Relaxed structures: Ag3In3Sb2

In Ag3In3Sb2, every Ag atom was replaced by Ni, Cu or Au. Each began in the structure of Ag3In3Sb2, and the atoms and the lattice relaxed within its symmetry.

Ni3In3Sb2 (Pmm2), held on the lattice of Ag3In3Sb2, relaxed in PBE (VASP):
{"group": "Pmm2", "cell": {"a": 4.738, "b": 8.644, "c": 5.17}, "sites": [["In", "1c", 0.5, 0, 0.1307], ["In", "2g", 0, 0.2604, 0.8675], ["Ni", "1b", 0, 0.5, 0.1911], ["Ni", "2h", 0.5, 0.363, 0.0024], ["Sb", "1a", 0, 0, 0.4863], ["Sb", "1d", 0.5, 0.5, 0.452]]}
